Computed properties of Ba2CaZn11 (Immm)

This crystal was built from Ca3Zn11 (Immm) by replacing 66.7% of the Ca by Ba in an ordered pattern.

Method
We optimised the atoms and lattice with plane-wave PBEsol, keeping the symmetry. For comparison we relaxed it with the machine-learned potential SevenNet-0 and r2SCAN.

Computing times, on virtual CPUs of a shared AMD EPYC server
Method | k-points | One run
PBEsol | 8×8×8 | 94 s on 2 CPUs
r2SCAN | 8×8×8 | 91 s on 2 CPUs
SevenNet-0 | n/a | under 1 s on 1 CPU
One run is the wall time to compute the 14-atom cell from scratch, at fixed geometry with those k-points, plus any analysis of its bands, orbitals and charges, which differs between methods.

The density of states is a broadened average over interpolated bands, and can be 20% or more from the value at the Fermi level itself.

Structure
The crystal is orthorhombic (Immm). Its primitive cell in fractional coordinates:
a, b, c = 4.336, 8.963, 8.963 Å; α, β, γ = 68.89°, 76°, 104°
Ca 0 0 0
Ba 0 0.28 0.28
Ba 0 0.72 0.72
Zn 0.5 0.5 0.5
Zn 0.1557 0.6557 0.3443
Zn 0.8443 0.3443 0.6557
Zn 0.2808 0.3868 0.8252
Zn 0.7192 0.6132 0.1748
Zn 0.7192 0.8252 0.3868
Zn 0.2808 0.1748 0.6132
Zn 0.3598 0.7365 0.0169
Zn 0.6402 0.2635 0.9831
Zn 0.6402 0.0169 0.7365
Zn 0.3598 0.9831 0.2635

Properties
Property | PBEsol | SevenNet-0 | r2SCAN
Formation energy (eV/atom) | −0.159 | −0.205 | −0.197
Volume per atom (Å³) | 20.98 | 22.17 | 21.85
Bulk modulus (GPa) | 44 | n/a | 43
Density of states within 0.4 eV of E_F (states/eV per atom) | 0.47 | n/a | 0.43
Shear modulus (GPa) | 21 | n/a | 20
Debye temperature from elasticity (K) | 226 | n/a | 227

It has no band gap in PBEsol.

Stability
At 0 K, PBEsol finds no imaginary vibration at the zone centre, though SevenNet-0 finds a vibration that is very soft or unstable.